Relaxed structures: K2Hg2AsSb

Films of K2Hg2AsSb with (11-20) faces were cut to different thicknesses. Each has the bulk's composition, and bare surfaces. The in-plane lattice was held at the bulk's, and all atoms relaxed.

K2Hg2AsSb (P3m1), relaxed in PBEsol:
{"group": "P3m1", "cell": {"a": 4.671, "c": 10.05}, "sites": [["As", "1a", 0, 0, 0.2424], ["Hg", "1a", 0, 0, 0.7242], ["Hg", "1c", "2/3", "1/3", 0.2386], ["K", "1b", "1/3", "2/3", 0.0002], ["K", "1b", "1/3", "2/3", 0.4787], ["Sb", "1c", "2/3", "1/3", 0.7479]]}

K2Hg2AsSb (P3m1), relaxed in r2SCAN+D4:
{"group": "P3m1", "cell": {"a": 4.701, "c": 9.921}, "sites": [["As", "1a", 0, 0, 0.2414], ["Hg", "1a", 0, 0, 0.7274], ["Hg", "1c", "2/3", "1/3", 0.2387], ["K", "1b", "1/3", "2/3", 0.0006], ["K", "1b", "1/3", "2/3", 0.4781], ["Sb", "1c", "2/3", "1/3", 0.7459]]}

The (11-20) surface of K2Hg2AsSb (P3m1), 4.7 Å film, relaxed in r2SCAN:
12
Lattice="10.0831 0 0 0 8.1607 0 0 0 15.3366" pbc="T T F"
K 4.717 5.194 4.92
Sb 2.969 2.131 6.046
As 7.558 5.642 6.305
K 0.117 8.043 7.325
Hg 3.607 8.051 7.406
Hg 6.925 3.58 7.655
Hg 6.925 7.661 7.682
Hg 3.607 3.971 7.931
K 0.117 3.963 8.012
As 7.558 1.562 9.032
Sb 2.969 6.212 9.291
K 4.717 1.114 10.417

The (11-20) surface of K2Hg2AsSb (P3m1), 4.7 Å film, relaxed in PBEsol:
12
Lattice="10.0461 0 0 0 8.0906 0 0 0 15.3366" pbc="T T F"
K 4.693 5.133 4.944
Sb 2.962 2.123 6.071
As 7.506 5.586 6.301
K 0.126 7.994 7.435
Hg 3.65 7.973 7.381
Hg 6.861 3.554 7.675
Hg 6.861 7.599 7.661
K 0.126 3.949 7.901
Hg 3.65 3.928 7.955
As 7.506 1.541 9.035
Sb 2.962 6.168 9.265
K 4.693 1.088 10.393

The (11-20) surface of K2Hg2AsSb (P3m1), 4.7 Å film, relaxed in r2SCAN+D4:
12
Lattice="9.9205 0 0 0 8.1418 0 0 0 15.3366" pbc="T T F"
K 4.604 5.214 4.894
Sb 2.934 2.142 6.046
As 7.437 5.603 6.302
K 0.118 8.025 7.272
Hg 3.59 8.048 7.404
Hg 6.793 3.535 7.64
Hg 6.793 7.606 7.697
Hg 3.59 3.977 7.932
K 0.118 3.954 8.065
As 7.437 1.532 9.034
Sb 2.934 6.213 9.291
K 4.604 1.143 10.442

The (11-20) surface of K2Hg2AsSb (P3m1), 7.0 Å film, relaxed in r2SCAN:
18
Lattice="10.0831 0 0 0 8.1607 0 0 0 17.6731" pbc="T T F"
Sb 2.635 1.707 6.138
As 7.677 6.526 6.335
K 5.321 4.089 6.602
K 10.032 4.089 6.602
Hg 2.635 7.295 6.891
Hg 7.676 0.761 7.114
K 0.2 0.02 8.837
K 5.069 0.019 8.837
Hg 2.635 2.335 8.837
As 7.676 2.724 8.837
Sb 2.635 5.298 8.837
Hg 7.677 5.955 8.837
Hg 7.676 0.761 10.559
Hg 2.635 7.295 10.783
K 5.321 4.089 11.071
K 10.032 4.089 11.071
As 7.677 6.526 11.339
Sb 2.635 1.707 11.535

The (11-20) surface of K2Hg2AsSb (P3m1), 7.0 Å film, relaxed in PBEsol:
18
Lattice="10.0461 0 0 0 8.0906 0 0 0 17.6731" pbc="T T F"
Sb 2.627 1.708 6.155
As 7.648 6.464 6.351
K 5.293 4.058 6.63
K 10.002 4.056 6.628
Hg 2.626 7.235 6.904
Hg 7.648 0.76 7.138
K 0.198 0.006 8.837
K 5.054 0.001 8.837
Hg 2.628 2.326 8.837
As 7.647 2.734 8.837
Sb 2.62 5.244 8.837
Hg 7.65 5.853 8.837
Hg 7.648 0.76 10.535
Hg 2.626 7.235 10.769
K 5.293 4.058 11.043
K 10.002 4.056 11.045
As 7.648 6.464 11.323
Sb 2.627 1.708 11.519

The (11-20) surface of K2Hg2AsSb (P3m1), 7.0 Å film, relaxed in r2SCAN+D4:
18
Lattice="9.9205 0 0 0 8.1418 0 0 0 17.6731" pbc="T T F"
Sb 2.592 1.682 6.14
As 7.553 6.536 6.338
K 5.235 4.082 6.583
K 9.871 4.082 6.583
Hg 2.592 7.248 6.875
Hg 7.553 0.793 7.108
K 0.198 0.006 8.837
K 4.986 0.006 8.837
Hg 2.592 2.325 8.837
As 7.553 2.751 8.837
Sb 2.592 5.266 8.837
Hg 7.553 5.935 8.837
Hg 7.553 0.793 10.565
Hg 2.592 7.248 10.798
K 5.235 4.082 11.091
K 9.871 4.082 11.091
As 7.553 6.536 11.335
Sb 2.592 1.682 11.534

The (11-20) surface of K2Hg2AsSb (P3m1), 9.3 Å film, relaxed in r2SCAN:
24
Lattice="10.0831 0 0 0 8.1607 0 0 0 20.0097" pbc="T T F"
Sb 2.632 1.774 6.017
K 5.303 4.09 6.519
K 10.05 4.092 6.52
As 7.676 6.417 6.463
Hg 2.633 7.462 6.961
Hg 7.678 0.64 7.198
Hg 2.634 2.446 8.672
As 7.677 2.709 8.678
Sb 2.639 5.417 8.757
Hg 7.676 5.817 8.937
K 0.119 8.129 9.185
K 5.152 8.13 9.18
K 0.119 4.049 10.825
K 5.152 4.049 10.829
Hg 7.676 1.737 11.072
Sb 2.639 1.337 11.252
Hg 2.634 6.526 11.337
As 7.677 6.79 11.332
Hg 7.678 4.721 12.811
Hg 2.633 3.381 13.048
K 5.303 0.01 13.491
K 10.05 0.012 13.49
As 7.676 2.337 13.547
Sb 2.632 5.855 13.993

The (11-20) surface of K2Hg2AsSb (P3m1), 9.3 Å film, relaxed in PBEsol:
24
Lattice="10.0461 0 0 0 8.0906 0 0 0 20.0097" pbc="T T F"
Sb 2.625 1.78 6.04
As 7.648 6.37 6.485
K 5.279 4.063 6.56
K 10.017 4.062 6.56
Hg 2.626 7.41 6.992
Hg 7.648 0.654 7.23
Hg 2.625 2.434 8.684
As 7.648 2.714 8.711
Sb 2.625 5.364 8.771
Hg 7.648 5.704 8.939
K 0.117 8.04 9.193
K 5.133 8.04 9.193
K 0.117 3.994 10.817
K 5.133 3.995 10.817
Hg 7.648 1.658 11.071
Sb 2.625 1.318 11.239
Hg 2.625 6.479 11.325
As 7.648 6.759 11.298
Hg 7.648 4.699 12.78
Hg 2.626 3.365 13.017
K 5.279 0.018 13.45
K 10.017 0.017 13.449
As 7.648 2.325 13.525
Sb 2.625 5.825 13.97

The (11-20) surface of K2Hg2AsSb (P3m1), 9.3 Å film, relaxed in r2SCAN+D4:
24
Lattice="9.9205 0 0 0 8.1418 0 0 0 20.0097" pbc="T T F"
Sb 2.593 1.746 6.018
K 5.216 4.089 6.507
K 9.888 4.087 6.506
As 7.552 6.436 6.459
Hg 2.594 7.413 6.951
Hg 7.552 0.678 7.187
Hg 2.593 2.439 8.667
As 7.553 2.725 8.699
Sb 2.591 5.39 8.766
Hg 7.553 5.782 8.924
K 0.114 8.104 9.172
K 5.072 8.104 9.175
K 0.114 4.033 10.837
K 5.072 4.033 10.835
Hg 7.553 1.711 11.085
Sb 2.591 1.319 11.244
Hg 2.593 6.51 11.342
As 7.553 6.795 11.311
Hg 7.552 4.749 12.822
Hg 2.594 3.342 13.059
K 5.216 0.018 13.503
K 9.888 0.016 13.504
As 7.552 2.365 13.551
Sb 2.593 5.817 13.992
